Relaxed structures: Mg2SnO4

In Mg2SnO4, one Sn atom in 4 was replaced by V or In. All runs used one cell of 28 atoms, in which the atoms and the lattice relaxed.

Mg2SnO4 (started in Fd-3m), relaxed in PBEsol+U (SIESTA):
{"group": "I4_1/amd", "origin": 2, "cell": {"a": 6.11, "c": 8.638}, "sites": [["Mg", "8c", 0, 0, 0], ["O", "16h", 0, 0.0172, 0.7586], ["Sn", "4b", 0, 0.25, 0.375]]}

V substituting for Sn in Mg2SnO4 (Fd-3m), 1 in 4, spin-polarized, relaxed in PBEsol (VASP):
{"group": "P-4m2", "cell": {"a": 6.036, "c": 8.522}, "sites": [["Mg", "4j", 0, 0.2489, 0.1223], ["Mg", "4k", 0.2521, 0.5, 0.374], ["O", "4j", 0, 0.2319, 0.8834], ["O", "4j", 0, 0.2688, 0.3627], ["O", "4k", 0.2543, 0.5, 0.1187], ["O", "4k", 0.2666, 0.5, 0.6166], ["Sn", "1d", 0, 0, 0.5], ["Sn", "2g", 0, 0.5, 0.7512], ["V", "1b", 0.5, 0.5, 0]]}

V substituting for Sn in Mg2SnO4 (Fd-3m), 1 in 4, spin-polarized, relaxed in PBEsol+U (SIESTA):
{"group": "P-4m2", "cell": {"a": 6.092, "c": 8.5}, "sites": [["Mg", "4j", 0, 0.2517, 0.1217], ["Mg", "4k", 0.2526, 0.5, 0.372], ["O", "4j", 0, 0.2282, 0.8812], ["O", "4j", 0, 0.2698, 0.3647], ["O", "4k", 0.2477, 0.5, 0.1185], ["O", "4k", 0.2675, 0.5, 0.6168], ["Sn", "1d", 0, 0, 0.5], ["Sn", "2g", 0, 0.5, 0.7521], ["V", "1b", 0.5, 0.5, 0]]}

In substituting for Sn in Mg2SnO4 (Fd-3m), 1 in 4, spin-polarized, relaxed in PBEsol (VASP):
{"group": "P-4m2", "cell": {"a": 6.078, "c": 8.628}, "sites": [["In", "1b", 0.5, 0.5, 0], ["Mg", "4j", 0, 0.2512, 0.1262], ["Mg", "4k", 0.2489, 0.5, 0.3748], ["O", "4j", 0, 0.234, 0.8832], ["O", "4j", 0, 0.2651, 0.3689], ["O", "4k", 0.2266, 0.5, 0.1391], ["O", "4k", 0.2649, 0.5, 0.6169], ["Sn", "1d", 0, 0, 0.5], ["Sn", "2g", 0, 0.5, 0.7512]]}

In substituting for Sn in Mg2SnO4 (Fd-3m), 1 in 4, spin-polarized, relaxed in PBEsol+U (SIESTA):
{"group": "P-4m2", "cell": {"a": 6.12, "c": 8.685}, "sites": [["In", "1b", 0.5, 0.5, 0], ["Mg", "4j", 0, 0.2514, 0.1263], ["Mg", "4k", 0.2489, 0.5, 0.3747], ["O", "4j", 0, 0.2327, 0.884], ["O", "4j", 0, 0.2663, 0.3682], ["O", "4k", 0.2261, 0.5, 0.1393], ["O", "4k", 0.2663, 0.5, 0.6164], ["Sn", "1d", 0, 0, 0.5], ["Sn", "2g", 0, 0.5, 0.7513]]}
